Relaxed structures: SrSnO3

In SrSnO3, every Sr atom was replaced by Ca, Zn or Pb. Each began in the structure of SrSnO3, and the atoms and the lattice relaxed within its symmetry.

SrSnO3 (I4/mcm), unstable to distortion according to a learned potential, relaxed in HSE06 (VASP):
{"group": "I4/mcm", "cell": {"a": 5.676, "c": 8.217}, "sites": [["O", "4a", 0, 0, 0.25], ["O", "8h", 0.1982, 0.3018, 0.5], ["Sn", "4c", 0, 0, 0], ["Sr", "4b", 0, 0.5, 0.25]]}

SrSnO3 (I4/mcm), unstable to distortion according to a learned potential, relaxed in GAM (VASP):
{"group": "I4/mcm", "cell": {"a": 5.767, "c": 8.362}, "sites": [["O", "4a", 0, 0, 0.25], ["O", "8h", 0.1946, 0.3054, 0.5], ["Sn", "4c", 0, 0, 0], ["Sr", "4b", 0, 0.5, 0.25]]}

SrSnO3 (I4/mcm), unstable to distortion according to a learned potential, relaxed in AM05 (SIESTA):
{"group": "I4/mcm", "cell": {"a": 5.692, "c": 8.349}, "sites": [["O", "4a", 0, 0, 0.25], ["O", "8h", 0.187, 0.313, 0.5], ["Sn", "4c", 0, 0, 0], ["Sr", "4b", 0, 0.5, 0.25]]}

CaSnO3 (I4/mcm), unstable to distortion according to a learned potential, relaxed in HSE06 (VASP):
{"group": "I4/mcm", "cell": {"a": 5.564, "c": 8.103}, "sites": [["Ca", "4b", 0, 0.5, 0.25], ["O", "4a", 0, 0, 0.25], ["O", "8h", 0.1787, 0.3213, 0.5], ["Sn", "4c", 0, 0, 0]]}

CaSnO3 (I4/mcm), unstable to distortion according to a learned potential, relaxed in PBEsol (Quantum ESPRESSO):
{"group": "I4/mcm", "cell": {"a": 5.555, "c": 8.126}, "sites": [["Ca", "4b", 0, 0.5, 0.25], ["O", "4a", 0, 0, 0.25], ["O", "8h", 0.1743, 0.3257, 0.5], ["Sn", "4c", 0, 0, 0]]}

CaSnO3 (I4/mcm), unstable to distortion according to a learned potential, relaxed in r2SCAN (VASP):
{"group": "I4/mcm", "cell": {"a": 5.568, "c": 8.13}, "sites": [["Ca", "4b", 0, 0.5, 0.25], ["O", "4a", 0, 0, 0.25], ["O", "8h", 0.1779, 0.3221, 0.5], ["Sn", "4c", 0, 0, 0]]}

CaSnO3 (I4/mcm), unstable to distortion according to a learned potential, relaxed in GAM (VASP):
{"group": "I4/mcm", "cell": {"a": 5.657, "c": 8.212}, "sites": [["Ca", "4b", 0, 0.5, 0.25], ["O", "4a", 0, 0, 0.25], ["O", "8h", 0.1766, 0.3234, 0.5], ["Sn", "4c", 0, 0, 0]]}

CaSnO3 (I4/mcm), unstable to distortion according to a learned potential, relaxed in AM05 (SIESTA):
{"group": "I4/mcm", "cell": {"a": 5.585, "c": 8.226}, "sites": [["Ca", "4b", 0, 0.5, 0.25], ["O", "4a", 0, 0, 0.25], ["O", "8h", 0.1703, 0.3297, 0.5], ["Sn", "4c", 0, 0, 0]]}

ZnSnO3 (I4/mcm), unstable to distortion according to a learned potential, relaxed in PBEsol (Quantum ESPRESSO):
{"group": "I4/mcm", "cell": {"a": 5.524, "c": 7.71}, "sites": [["O", "4a", 0, 0, 0.25], ["O", "8h", 0.1575, 0.3425, 0.5], ["Sn", "4c", 0, 0, 0], ["Zn", "4b", 0, 0.5, 0.25]]}

ZnSnO3 (I4/mcm), unstable to distortion according to a learned potential, relaxed in r2SCAN (VASP):
{"group": "I4/mcm", "cell": {"a": 5.525, "c": 7.704}, "sites": [["O", "4a", 0, 0, 0.25], ["O", "8h", 0.1587, 0.3413, 0.5], ["Sn", "4c", 0, 0, 0], ["Zn", "4b", 0, 0.5, 0.25]]}

ZnSnO3 (I4/mcm), unstable to distortion according to a learned potential, relaxed in GAM (VASP):
{"group": "I4/mcm", "cell": {"a": 5.646, "c": 7.798}, "sites": [["O", "4a", 0, 0, 0.25], ["O", "8h", 0.16, 0.34, 0.5], ["Sn", "4c", 0, 0, 0], ["Zn", "4b", 0, 0.5, 0.25]]}

ZnSnO3 (I4/mcm), unstable to distortion according to a learned potential, relaxed in AM05 (SIESTA):
{"group": "I4/mcm", "cell": {"a": 5.537, "c": 7.796}, "sites": [["O", "4a", 0, 0, 0.25], ["O", "8h", 0.1551, 0.3449, 0.5], ["Sn", "4c", 0, 0, 0], ["Zn", "4b", 0, 0.5, 0.25]]}

PbSnO3 (I4/mcm), unstable to distortion according to a learned potential, relaxed in HSE06 (VASP):
{"group": "I4/mcm", "cell": {"a": 5.707, "c": 8.255}, "sites": [["O", "4a", 0, 0, 0.25], ["O", "8h", 0.2022, 0.2978, 0.5], ["Pb", "4b", 0, 0.5, 0.25], ["Sn", "4c", 0, 0, 0]]}

PbSnO3 (I4/mcm), unstable to distortion according to a learned potential, relaxed in PBEsol (Quantum ESPRESSO):
{"group": "I4/mcm", "cell": {"a": 5.692, "c": 8.298}, "sites": [["O", "4a", 0, 0, 0.25], ["O", "8h", 0.1966, 0.3034, 0.5], ["Pb", "4b", 0, 0.5, 0.25], ["Sn", "4c", 0, 0, 0]]}

PbSnO3 (I4/mcm), unstable to distortion according to a learned potential, relaxed in r2SCAN (VASP):
{"group": "I4/mcm", "cell": {"a": 5.716, "c": 8.28}, "sites": [["O", "4a", 0, 0, 0.25], ["O", "8h", 0.2013, 0.2987, 0.5], ["Pb", "4b", 0, 0.5, 0.25], ["Sn", "4c", 0, 0, 0]]}

PbSnO3 (I4/mcm), unstable to distortion according to a learned potential, relaxed in GAM (VASP):
{"group": "I4/mcm", "cell": {"a": 5.821, "c": 8.424}, "sites": [["O", "4a", 0, 0, 0.25], ["O", "8h", 0.2008, 0.2992, 0.5], ["Pb", "4b", 0, 0.5, 0.25], ["Sn", "4c", 0, 0, 0]]}

PbSnO3 (I4/mcm), unstable to distortion according to a learned potential, relaxed in AM05 (SIESTA):
{"group": "I4/mcm", "cell": {"a": 5.725, "c": 8.425}, "sites": [["O", "4a", 0, 0, 0.25], ["O", "8h", 0.1907, 0.3093, 0.5], ["Pb", "4b", 0, 0.5, 0.25], ["Sn", "4c", 0, 0, 0]]}

CaSnO3 (I4/mcm), held on the lattice of SrSnO3, relaxed in HSE06 (VASP):
{"group": "I4/mcm", "cell": {"a": 5.676, "c": 8.217}, "sites": [["Ca", "4b", 0, 0.5, 0.25], ["O", "4a", 0, 0, 0.25], ["O", "8h", 0.1817, 0.3183, 0.5], ["Sn", "4c", 0, 0, 0]]}

CaSnO3 (I4/mcm), held on the lattice of SrSnO3, relaxed in PBEsol (Quantum ESPRESSO):
{"group": "I4/mcm", "cell": {"a": 5.662, "c": 8.247}, "sites": [["Ca", "4b", 0, 0.5, 0.25], ["O", "4a", 0, 0, 0.25], ["O", "8h", 0.1769, 0.3231, 0.5], ["Sn", "4c", 0, 0, 0]]}

CaSnO3 (I4/mcm), held on the lattice of SrSnO3, relaxed in r2SCAN (VASP):
{"group": "I4/mcm", "cell": {"a": 5.685, "c": 8.24}, "sites": [["Ca", "4b", 0, 0.5, 0.25], ["O", "4a", 0, 0, 0.25], ["O", "8h", 0.1809, 0.3191, 0.5], ["Sn", "4c", 0, 0, 0]]}

CaSnO3 (I4/mcm), held on the lattice of SrSnO3, relaxed in GAM (VASP):
{"group": "I4/mcm", "cell": {"a": 5.768, "c": 8.362}, "sites": [["Ca", "4b", 0, 0.5, 0.25], ["O", "4a", 0, 0, 0.25], ["O", "8h", 0.1783, 0.3217, 0.5], ["Sn", "4c", 0, 0, 0]]}

CaSnO3 (I4/mcm), held on the lattice of SrSnO3, relaxed in AM05 (SIESTA):
{"group": "I4/mcm", "cell": {"a": 5.692, "c": 8.35}, "sites": [["Ca", "4b", 0, 0.5, 0.25], ["O", "4a", 0, 0, 0.25], ["O", "8h", 0.1723, 0.3277, 0.5], ["Sn", "4c", 0, 0, 0]]}
